Relaxed structures: Co2Pt5Ni5

In Co2Pt5Ni5, one Pt atom in 15 (next to 8 Ni and 4 Pt) was replaced by Ga or Ag. All runs used one cell of 36 atoms, in which the atoms and the lattice relaxed.

Ga substituting for Pt (next to 8 Ni and 4 Pt) in Co2Pt5Ni5 (C2/m), 1 in 15, spin-polarized, relaxed in r2SCAN:
{"group": "C2/m", "cell": {"a": 11.231, "b": 11.044, "c": 8.294, "beta": 117.11}, "sites": [["Co", "4i", 0.1707, 0.5, 0.9944], ["Co", "8j", 0.174, 0.1659, 0.0012], ["Ga", "2d", 0, 0.5, 0.5], ["Ni", "2a", 0, 0, 0], ["Ni", "4g", 0, 0.3346, 0], ["Ni", "4i", 0.0868, 0, 0.7623], ["Ni", "4i", 0.1686, 0, 0.4979], ["Ni", "8j", 0.0866, 0.3304, 0.7588], ["Ni", "8j", 0.165, 0.3313, 0.4986], ["Pt", "4h", 0, 0.1647, 0.5], ["Pt", "4i", 0.0742, 0.5, 0.2497], ["Pt", "4i", 0.2435, 0.5, 0.747], ["Pt", "8j", 0.0763, 0.1662, 0.2399], ["Pt", "8j", 0.2489, 0.3352, 0.243]]}

Ga substituting for Pt (next to 8 Ni and 4 Pt) in Co2Pt5Ni5 (C2/m), 1 in 15, spin-polarized, relaxed in PBEsol:
{"group": "C2/m", "cell": {"a": 11.14, "b": 10.953, "c": 8.241, "beta": 117.03}, "sites": [["Co", "4i", 0.1703, 0.5, 0.9961], ["Co", "8j", 0.1727, 0.1658, 0.0004], ["Ga", "2d", 0, 0.5, 0.5], ["Ni", "2a", 0, 0, 0], ["Ni", "4g", 0, 0.3345, 0], ["Ni", "4i", 0.0878, 0, 0.7625], ["Ni", "4i", 0.1689, 0, 0.4986], ["Ni", "8j", 0.0867, 0.3309, 0.7595], ["Ni", "8j", 0.165, 0.3317, 0.499], ["Pt", "4h", 0, 0.1645, 0.5], ["Pt", "4i", 0.0749, 0.5, 0.2477], ["Pt", "4i", 0.2436, 0.5, 0.7499], ["Pt", "8j", 0.0773, 0.1661, 0.2403], ["Pt", "8j", 0.249, 0.3343, 0.2431]]}

Ga substituting for Pt (next to 8 Ni and 4 Pt) in Co2Pt5Ni5 (C2/m), 1 in 15, spin-polarized, relaxed in HSE06 (doubtful: the cells may be in different spin or electronic states, so their differences needn't come from the stated change):
{"group": "C2/m", "cell": {"a": 11.533, "b": 11.374, "c": 8.316, "beta": 117.58}, "sites": [["Co", "4i", 0.1642, 0.5, 0.9938], ["Co", "8j", 0.1667, 0.1656, 0.9995], ["Ga", "2d", 0, 0.5, 0.5], ["Ni", "2a", 0, 0, 0], ["Ni", "4g", 0, 0.3367, 0], ["Ni", "4i", 0.0817, 0, 0.747], ["Ni", "4i", 0.1633, 0, 0.4954], ["Ni", "8j", 0.0853, 0.3332, 0.7524], ["Ni", "8j", 0.168, 0.3298, 0.501], ["Pt", "4h", 0, 0.1689, 0.5], ["Pt", "4i", 0.0807, 0.5, 0.2612], ["Pt", "4i", 0.2447, 0.5, 0.7446], ["Pt", "8j", 0.0787, 0.1678, 0.2416], ["Pt", "8j", 0.2497, 0.1643, 0.7573]]}

Ag substituting for Pt (next to 8 Ni and 4 Pt) in Co2Pt5Ni5 (C2/m), 1 in 15, spin-polarized, relaxed in r2SCAN:
{"group": "C2/m", "cell": {"a": 11.315, "b": 10.981, "c": 8.359, "beta": 117.23}, "sites": [["Ag", "2d", 0, 0.5, 0.5], ["Co", "4i", 0.1721, 0.5, 0.996], ["Co", "8j", 0.1731, 0.1663, 0.9987], ["Ni", "2a", 0, 0, 0], ["Ni", "4g", 0, 0.332, 0], ["Ni", "4i", 0.0863, 0, 0.757], ["Ni", "4i", 0.1685, 0, 0.4988], ["Ni", "8j", 0.0884, 0.3322, 0.7653], ["Ni", "8j", 0.1701, 0.3328, 0.4982], ["Pt", "4h", 0, 0.1714, 0.5], ["Pt", "4i", 0.0758, 0.5, 0.2388], ["Pt", "4i", 0.2479, 0, 0.2427], ["Pt", "8j", 0.0749, 0.1665, 0.2414], ["Pt", "8j", 0.2494, 0.1668, 0.7565]]}

Ag substituting for Pt (next to 8 Ni and 4 Pt) in Co2Pt5Ni5 (C2/m), 1 in 15, spin-polarized, relaxed in PBEsol:
{"group": "C2/m", "cell": {"a": 11.195, "b": 10.892, "c": 8.306, "beta": 117.02}, "sites": [["Ag", "2d", 0, 0.5, 0.5], ["Co", "4i", 0.1716, 0.5, 0.997], ["Co", "8j", 0.1718, 0.1665, 0.9985], ["Ni", "2a", 0, 0, 0], ["Ni", "4g", 0, 0.3324, 0], ["Ni", "4i", 0.0872, 0, 0.7595], ["Ni", "4i", 0.1678, 0, 0.4993], ["Ni", "8j", 0.0883, 0.3327, 0.7645], ["Ni", "8j", 0.17, 0.3326, 0.4986], ["Pt", "4h", 0, 0.1692, 0.5], ["Pt", "4i", 0.0764, 0.5, 0.2388], ["Pt", "4i", 0.2486, 0, 0.2419], ["Pt", "8j", 0.0761, 0.1668, 0.2415], ["Pt", "8j", 0.2495, 0.1671, 0.7568]]}

Ag substituting for Pt (next to 8 Ni and 4 Pt) in Co2Pt5Ni5 (C2/m), 1 in 15, spin-polarized, relaxed in HSE06 (doubtful: the cells may be in different spin or electronic states, so their differences needn't come from the stated change):
{"group": "C2/m", "cell": {"a": 11.531, "b": 11.357, "c": 8.4, "beta": 117.43}, "sites": [["Ag", "2d", 0, 0.5, 0.5], ["Co", "4i", 0.1645, 0.5, 0.9941], ["Co", "8j", 0.1647, 0.1658, 0.9968], ["Ni", "2a", 0, 0, 0], ["Ni", "4g", 0, 0.3348, 0], ["Ni", "4i", 0.0815, 0, 0.7441], ["Ni", "4i", 0.1666, 0, 0.5], ["Ni", "8j", 0.0859, 0.3339, 0.758], ["Ni", "8j", 0.1693, 0.3311, 0.5002], ["Pt", "4h", 0, 0.1719, 0.5], ["Pt", "4i", 0.0819, 0.5, 0.2483], ["Pt", "4i", 0.2481, 0, 0.2443], ["Pt", "8j", 0.0783, 0.1663, 0.2442], ["Pt", "8j", 0.2498, 0.1659, 0.7587]]}
